Relaxed structures from a DFT study of SnO2 (P42/mnm) with H on 1.56% of the O sites (8.6×10²⁰ cm⁻³); periodic array of neutral dopants, at the undoped r2SCAN lattice

They can include metastable forms, forms that only their symmetry keeps from distorting, and reference structures, such as a clean host or a free molecule. Many lattices were held, and may come from another functional.

A doped cell (1 H, 63 O and 32 Sn atoms), relaxed in r2SCAN on the undoped crystal's lattice:
96
Lattice="9.5187 0 6.4018 0 9.5187 6.4018 -9.5187 0 6.4018" pbc="T T T"
O -0.882 0.957 1.578
Sn 0.005 0.005 3.201
O -3.305 1.448 3.197
O 1.462 1.462 3.194
O -1.456 3.301 3.199
Sn -0.001 4.753 3.205
O -5.723 0.916 4.82
O -0.921 0.929 4.797
O 3.832 0.926 4.802
Sn -2.381 2.377 4.801
Sn 2.382 2.382 4.816
O 0.926 3.832 4.802
O -0.932 5.681 4.801
Sn 0.002 0.002 6.402
O 6.228 1.44 6.402
H -8.066 1.452 6.402
O -3.312 1.452 6.402
O 1.454 1.454 6.402
O -6.247 3.272 6.402
O -1.461 3.305 6.402
O 3.311 3.311 6.402
Sn -4.76 4.759 6.402
Sn -0.006 4.759 6.402
O -3.313 6.206 6.402
O 1.44 6.228 6.402
O -1.475 8.044 6.402
Sn -0.053 9.465 6.402
O -5.723 0.916 7.983
O -0.921 0.929 8.007
O 3.832 0.926 8.001
Sn -7.102 2.416 8.05
Sn -2.381 2.377 8.002
Sn 2.382 2.382 7.987
Sn 7.134 2.386 8
O -3.855 3.819 8.001
O 0.926 3.832 8.001
O 5.687 3.838 8
O -5.7 5.664 8.001
O -0.932 5.681 8.003
O 3.838 5.687 8
Sn -2.394 7.124 8.008
Sn 2.386 7.134 8
O 0.957 8.637 7.98
Sn 0.005 0.005 9.602
O -3.305 1.448 9.606
O 1.462 1.462 9.61
O -6.203 3.316 9.626
O -1.456 3.301 9.604
O 3.316 3.316 9.58
Sn -4.75 4.769 9.609
Sn -0.001 4.753 9.598
Sn 4.769 4.769 9.597
O -8.07 6.214 9.606
O -3.303 6.216 9.611
O 1.448 6.214 9.599
O 6.216 6.216 9.594
O -6.217 8.063 9.604
O -1.448 8.071 9.588
O 3.301 8.063 9.601
Sn 4.753 9.517 9.607
O -0.882 0.957 11.225
Sn -2.384 2.386 11.206
Sn 2.416 2.416 11.156
O -3.831 3.838 11.205
O 0.916 3.796 11.222
O 5.664 3.819 11.204
O -5.681 5.687 11.205
O -0.917 5.685 11.196
O 3.819 5.664 11.204
Sn -7.133 7.134 11.206
Sn -2.37 7.149 11.202
Sn 2.377 7.138 11.203
Sn 7.124 7.124 11.198
O -3.834 8.602 11.196
O 0.929 8.598 11.199
O 5.681 8.587 11.203
O -1.456 3.311 12.804
Sn -4.751 4.767 12.804
Sn -0.013 4.773 12.804
O -3.295 6.224 12.804
O 1.452 6.207 12.804
O -6.207 8.063 12.804
O -1.449 8.07 12.804
O 3.305 8.057 12.804
Sn -4.746 9.505 12.804
Sn 4.759 9.513 12.804
O 0.916 3.796 14.385
O -0.917 5.685 14.412
Sn -2.37 7.149 14.405
Sn 2.377 7.138 14.404
O -3.834 8.602 14.412
O 0.929 8.598 14.408
O 5.681 8.587 14.405
O -1.447 8.071 16.019
Sn 4.753 9.517 16
O 0.957 8.637 17.627
